Relaxed structures: Mn2MoN

Biaxial strain was applied to Mn2MoN in the (11-20) plane. Positive strain is tensile. Indices refer to the conventional cell of the ordered crystal (R3m). The atoms and the rest of the lattice relaxed, so that the only stress is the imposed one.

Mn2MoN (R3m), spin-polarized, relaxed in r2SCAN (doubtful):
{"group": "R3m", "cell": {"a": 2.721, "c": 21.154}, "sites": [["Mn", "3a", 0, 0, 0.0018], ["Mn", "3a", 0, 0, 0.1176], ["Mo", "3a", 0, 0, 0.56], ["N", "3a", 0, 0, 0.3971]]}

Mn2MoN (R3m), -2% biaxial strain in the (11-20) plane, spin-polarized, relaxed in PBEsol:
{"group": "Cm", "cell": {"a": 4.496, "b": 2.699, "c": 6.875, "beta": 102.59}, "sites": [["Mn", "2a", 0.0009, 0, 0.0022], ["Mn", "2a", 0.1177, 0, 0.3611], ["Mo", "2a", 0.0601, 0.5, 0.6803], ["N", "2a", 0.3977, 0, 0.186]]}

Mn2MoN (R3m), -2% biaxial strain in the (11-20) plane, spin-polarized, relaxed in r2SCAN (doubtful):
{"group": "Cm", "cell": {"a": 4.62, "b": 2.792, "c": 7.081, "beta": 102.56}, "sites": [["Mn", "2a", 0.0086, 0, 0.0029], ["Mn", "2a", 0.1142, 0, 0.3548], ["Mo", "2a", 0.0533, 0.5, 0.6785], ["N", "2a", 0.4004, 0, 0.1933]]}

Mn2MoN (R3m), -1% biaxial strain in the (11-20) plane, spin-polarized, relaxed in PBEsol:
{"group": "Cm", "cell": {"a": 4.542, "b": 2.673, "c": 6.946, "beta": 102.59}, "sites": [["Mn", "2a", 0.001, 0, 0.0029], ["Mn", "2a", 0.1189, 0, 0.3604], ["Mo", "2a", 0.0602, 0.5, 0.6802], ["N", "2a", 0.3965, 0, 0.186]]}

Mn2MoN (R3m), -1% biaxial strain in the (11-20) plane, spin-polarized, relaxed in r2SCAN (doubtful):
{"group": "Cm", "cell": {"a": 4.667, "b": 2.742, "c": 7.153, "beta": 102.56}, "sites": [["Mn", "2a", 0.0044, 0, 0.0046], ["Mn", "2a", 0.1167, 0, 0.3536], ["Mo", "2a", 0.0569, 0.5, 0.68], ["N", "2a", 0.3985, 0, 0.1913]]}

Mn2MoN (R3m), +1% biaxial strain in the (11-20) plane, spin-polarized, relaxed in PBEsol:
{"group": "Cm", "cell": {"a": 4.633, "b": 2.626, "c": 7.086, "beta": 102.59}, "sites": [["Mn", "2a", 0.3792, 0.5, 0.6412], ["Mn", "2a", 0.4985, 0.5, 0.9954], ["Mo", "2a", 0.4402, 0, 0.3202], ["N", "2a", 0.1056, 0.5, 0.8137]]}

Mn2MoN (R3m), +1% biaxial strain in the (11-20) plane, spin-polarized, relaxed in r2SCAN (doubtful):
{"group": "Cm", "cell": {"a": 4.761, "b": 2.707, "c": 7.297, "beta": 102.56}, "sites": [["Mn", "2a", 0.3816, 0.5, 0.6479], ["Mn", "2a", 0.4996, 0.5, 0.9939], ["Mo", "2a", 0.4387, 0, 0.32], ["N", "2a", 0.1037, 0.5, 0.8087]]}

Mn2MoN (R3m), +2% biaxial strain in the (11-20) plane, spin-polarized, relaxed in PBEsol:
{"group": "Cm", "cell": {"a": 4.679, "b": 2.604, "c": 7.156, "beta": 102.59}, "sites": [["Mn", "2a", 0.3785, 0.5, 0.6421], ["Mn", "2a", 0.4982, 0.5, 0.9944], ["Mo", "2a", 0.4401, 0, 0.3204], ["N", "2a", 0.1066, 0.5, 0.8136]]}

Mn2MoN (R3m), +2% biaxial strain in the (11-20) plane, spin-polarized, relaxed in r2SCAN (doubtful):
{"group": "Cm", "cell": {"a": 4.808, "b": 2.696, "c": 7.37, "beta": 102.56}, "sites": [["Mn", "2a", 0.381, 0.5, 0.6486], ["Mn", "2a", 0.4998, 0.5, 0.9929], ["Mo", "2a", 0.4384, 0, 0.3201], ["N", "2a", 0.1042, 0.5, 0.8089]]}

Mn2MoN (R3m), +2% biaxial strain in the (11-20) plane, other dimensions held, spin-polarized, relaxed in PBEsol:
{"group": "Cm", "cell": {"a": 4.679, "b": 2.649, "c": 7.156, "beta": 102.59}, "sites": [["Mn", "2a", 0.3796, 0.5, 0.6425], ["Mn", "2a", 0.498, 0.5, 0.994], ["Mo", "2a", 0.4405, 0, 0.3208], ["N", "2a", 0.1054, 0.5, 0.8131]]}

Mn2MoN (R3m), +2% biaxial strain in the (11-20) plane, other dimensions held, spin-polarized, relaxed in r2SCAN (doubtful):
{"group": "Cm", "cell": {"a": 4.808, "b": 2.722, "c": 7.37, "beta": 102.56}, "sites": [["Mn", "2a", 0.3815, 0.5, 0.6485], ["Mn", "2a", 0.4995, 0.5, 0.9935], ["Mo", "2a", 0.4391, 0, 0.3205], ["N", "2a", 0.1034, 0.5, 0.808]]}
